Relaxed structures: CaIn2P2

Films of CaIn2P2 with (11-20) faces were cut to different thicknesses. Each has the bulk's composition, and bare surfaces. The in-plane lattice was held at the bulk's, and all atoms relaxed.

The (11-20) surface of CaIn2P2 (P63/mmc), 4.0 Å film, relaxed in PBEsol (Quantum ESPRESSO):
20
Lattice="17.2825 0 0 0 6.954 0 0 0 15.0096" pbc="T T F"
P 10.294 1.273 6.399
P 15.63 1.273 6.399
P 1.652 5.681 6.399
P 6.989 5.681 6.399
Ca 0 3.477 6.74
Ca 8.641 3.477 6.74
In 2.969 0.706 7.127
In 5.672 0.706 7.127
In 11.61 6.248 7.127
In 14.313 6.248 7.127
In 11.61 2.771 7.882
In 14.313 2.771 7.882
In 2.969 4.183 7.882
In 5.672 4.183 7.882
Ca 0 0 8.269
Ca 8.641 0 8.269
P 1.652 2.204 8.61
P 6.989 2.204 8.61
P 10.294 4.75 8.61
P 15.63 4.75 8.61

The (11-20) surface of CaIn2P2 (P63/mmc), 6.0 Å film, relaxed in PBEsol (Quantum ESPRESSO):
30
Lattice="17.2825 0 0 0 6.954 0 0 0 17.0192" pbc="T T F"
P 10.26 1.282 6.407
P 15.663 1.282 6.407
P 1.619 5.672 6.407
P 7.022 5.672 6.407
Ca 0 3.477 6.618
Ca 8.641 3.477 6.618
In 2.956 0.726 6.799
In 5.686 0.726 6.799
In 11.597 6.228 6.799
In 14.327 6.228 6.799
Ca 0 0 8.51
Ca 8.641 0 8.51
In 11.522 2.206 8.51
In 14.402 2.206 8.51
P 1.825 2.339 8.51
P 6.817 2.339 8.51
P 10.466 4.615 8.51
P 15.458 4.615 8.51
In 2.88 4.748 8.51
In 5.761 4.748 8.51
In 2.956 0.726 10.221
In 5.686 0.726 10.221
In 11.597 6.228 10.221
In 14.327 6.228 10.221
Ca 0 3.477 10.401
Ca 8.641 3.477 10.401
P 10.26 1.282 10.613
P 15.663 1.282 10.613
P 1.619 5.672 10.613
P 7.022 5.672 10.613

The (11-20) surface of CaIn2P2 (P63/mmc), 8.0 Å film, relaxed in PBEsol (Quantum ESPRESSO):
40
Lattice="17.2825 0 0 0 6.954 0 0 0 19.0288" pbc="T T F"
P 10.266 1.286 6.41
P 15.658 1.286 6.41
P 1.625 5.668 6.41
P 7.017 5.668 6.41
Ca 0 3.477 6.705
Ca 8.641 3.477 6.705
In 2.956 0.71 6.917
In 5.686 0.71 6.917
In 11.597 6.244 6.917
In 14.327 6.244 6.917
Ca 0 0 8.409
Ca 8.641 0 8.409
In 11.573 2.335 8.357
In 14.35 2.335 8.357
In 2.932 4.619 8.357
In 5.709 4.619 8.357
P 1.784 2.297 8.525
P 6.858 2.297 8.525
P 10.425 4.657 8.525
P 15.499 4.657 8.525
P 10.425 1.18 10.504
P 15.499 1.18 10.504
P 1.784 5.774 10.504
P 6.858 5.774 10.504
Ca 0 3.477 10.62
Ca 8.641 3.477 10.62
In 2.932 1.142 10.671
In 5.709 1.142 10.671
In 11.573 5.812 10.671
In 14.35 5.812 10.671
In 11.597 2.767 12.112
In 14.327 2.767 12.112
In 2.956 4.187 12.112
In 5.686 4.187 12.112
Ca 0 0 12.324
Ca 8.641 0 12.324
P 1.625 2.191 12.619
P 7.017 2.191 12.619
P 10.266 4.763 12.619
P 15.658 4.763 12.619
